Relaxed structures: InGaSSe

Biaxial strain was applied to a sheet of InGaSSe in its plane. Positive strain is tensile. Only the atoms relaxed in the strained cells.

A sheet of InGaSSe, relaxed in LDA (GPAW):
4
Lattice="3.7325 0 0 -1.8663 3.2325 0 0 0 18.0325" pbc="T T F"
Se 0 2.155 6.538
In 1.866 1.077 7.932
Ga 1.866 1.077 10.5
S 0 2.155 11.51

A sheet of InGaSSe, -1.5% biaxial strain in its plane, relaxed in LDA (GPAW):
4
Lattice="3.6765 0 0 -1.8382 3.1839 0 0 0 18.0325" pbc="T T F"
Se 0 2.123 6.508
In 1.838 1.061 7.934
Ga 1.838 1.061 10.5
S 0 2.123 11.538

A sheet of InGaSSe, +1.5% biaxial strain in its plane, relaxed in LDA (GPAW):
4
Lattice="3.7885 0 0 -1.8942 3.2809 0 0 0 18.0325" pbc="T T F"
Se 0 2.187 6.568
In 1.894 1.094 7.929
Ga 1.894 1.094 10.5
S 0 2.187 11.483

A sheet of InGaSSe, +3% biaxial strain in its plane, relaxed in LDA (GPAW):
4
Lattice="3.8445 0 0 -1.9222 3.3294 0 0 0 18.0325" pbc="T T F"
Se 0 2.22 6.598
In 1.922 1.11 7.927
Ga 1.922 1.11 10.5
S 0 2.22 11.454
